Relaxed structures: WMoN2

In WMoN2, one N atom in 18 (next to 1 Mo and 3 W) was replaced by C or P. All runs used one cell of 36 atoms, in which the atoms and the lattice relaxed.

C substituting for N (next to 1 Mo and 3 W) in WMoN2 (P3m1), 1 in 18, relaxed in PBEsol:
{"group": "R3m", "cell": {"a": 8.767, "c": 18.798}, "sites": [["C", "3a", 0, 0, 0.955], ["Mo", "3a", 0, 0, 0.0596], ["Mo", "3a", 0, 0, 0.3929], ["Mo", "3a", 0, 0, 0.7267], ["Mo", "18c", 0.0005, 0.3319, 0.7265], ["N", "3a", 0, 0, 0.2876], ["N", "3a", 0, 0, 0.6209], ["N", "9b", 0.1083, 0.5542, 0.787], ["N", "9b", 0.1098, 0.2197, 0.7891], ["N", "9b", 0.1104, 0.5552, 0.1205], ["N", "18c", 0.0041, 0.3336, 0.2878], ["W", "9b", 0.1076, 0.5538, 0.5609], ["W", "9b", 0.1107, 0.2214, 0.5584], ["W", "9b", 0.111, 0.222, 0.2247]]}

P substituting for N (next to 1 Mo and 3 W) in WMoN2 (P3m1), 1 in 18, relaxed in PBEsol:
{"group": "R3m", "cell": {"a": 8.824, "c": 18.836}, "sites": [["Mo", "3a", 0, 0, 0.107], ["Mo", "3a", 0, 0, 0.3933], ["Mo", "3a", 0, 0, 0.7215], ["Mo", "18c", 0.0022, 0.3345, 0.3907], ["N", "3a", 0, 0, 0.2889], ["N", "3a", 0, 0, 0.6167], ["N", "9b", 0.074, 0.537, 0.7889], ["N", "9b", 0.1045, 0.5523, 0.1182], ["N", "9b", 0.1059, 0.2119, 0.7832], ["N", "18c", 0.0001, 0.3362, 0.6186], ["P", "3a", 0, 0, 0.9796], ["W", "9b", 0.1084, 0.5542, 0.8927], ["W", "9b", 0.1086, 0.5543, 0.5557], ["W", "9b", 0.1094, 0.5547, 0.2235]]}
